Magnetic moments of Rb2NiSi2O6 (C2221)

The starting structure is that of K2ZnGe2O6 (C2221), with Zn replaced by Ni, K replaced by Rb, and Ge replaced by Si.

VASP relaxed the atoms and the lattice in PBE+U, with PBE PAW potentials (O, Si, Ni_pv, Rb_sv), a 520 eV cutoff, Gaussian smearing of 0.05 eV, U = 6.2 eV on Ni d and 4×4×2 k-points along the computed cell's own vectors. r2SCAN was run once at that geometry, with no U, from the same starting spins. The spins are collinear and spin–orbit coupling is left out, so no moment has an orbital part. An atom's moment is the part within a sphere round it, so the atoms' moments needn't add up to the cell's. In a test, such moments on V to Ni lay typically 0.2 to 0.4 μB from measured ordered moments. In a test, a search of spin orders like the one below ended with antiparallel spins for three in four known antiferromagnets, and with parallel ones for seven in eight ferromagnets.

Computing times, on virtual CPUs of a shared Intel Xeon server
Method | k-points | Work | Runs | Total CPU time
PBE+U (VASP) | 4×4×2 | 1 cell of 22 atoms, relaxed | 4 | 58 min
r2SCAN (VASP) | 4×4×2 | 1 cell of 22 atoms, fixed geometry | 1 | 46 min
A total includes any relaxation, mostly from another method's geometry, and further runs for band edges, spin states, other properties or references, whose cells and meshes can differ.

The PBE+U formation energy is against the pure elements, each relaxed by the same method but with no U on Ni. It includes the fitted corrections of Wang et al. (2021) that the Materials Project uses: −0.687 eV for each O and −2.541 eV for each Ni. In a test on known compounds, such values lay typically 0.05 eV per atom from measured enthalpies, and over 0.18 in one case of ten. It doesn't show whether the crystal is stable against other compounds.

The crystal is orthorhombic (C2221). Its 22-atom cell in POSCAR format:
Rb2NiSi2O6
1.0
3.3153 -4.979 0
3.3153 4.979 0
0 0 10.5389
O Si Ni Rb
12 4 2 4
Direct
0.6392 0.9975 0.3331
0.5744 0.707 0.6366
0.707 0.5744 0.3634
0.3608 0.0025 0.8331
0.9687 0.9687 0.5
0.4256 0.293 0.1366
0.0473 0.9527 0.25
0.293 0.4256 0.8634
0.0313 0.0313 0
0.9527 0.0473 0.75
0.0025 0.3608 0.1669
0.9975 0.6392 0.6669
0.8292 0.8681 0.3595
0.1319 0.1708 0.1405
0.1708 0.1319 0.8595
0.8681 0.8292 0.6405
0.6909 0.3091 0.25
0.3091 0.6909 0.75
0.7803 0.4301 0.9226
0.5699 0.2197 0.5774
0.2197 0.5699 0.4226
0.4301 0.7803 0.0774

Spin moments in μB, in the same order of atoms:
PBE+U: 0.04 0.03 0.03 0.04 0.00 0.03 0.00 0.03 0.00 0.00 0.04 0.04 0.00 0.00 0.00 0.00 1.79 1.79 0.00 0.00 0.00 0.00
r2SCAN: 0.07 0.06 0.06 0.07 0.01 0.06 0.00 0.06 0.01 0.00 0.07 0.07 0.00 0.00 0.00 0.00 1.66 1.66 0.00 0.00 0.00 0.00

Net spin moment of the 22-atom cell: PBE+U gives 4.00 μB, r2SCAN gives 4.00 μB
Formation energy: PBE+U gives −2.576 eV/atom
Volume: PBE+U gives 15.81 Å³ per atom

In PBE+U the state given has parallel spins, and a gap at the computed k-points. Its spins started with sizes of 3 μB on Ni. The crystal was first relaxed from a start with parallel spins, and one other pattern of signs was then tried at that geometry. The first state is the one given. The other had antiparallel spins that cancel, and lay within 1 meV per atom of Ni of it, above or below. So small a difference leaves the true order open. The relaxation kept the symmetry of the atoms and their starting spins. Any distortions of under 0.02 Å were then averaged out.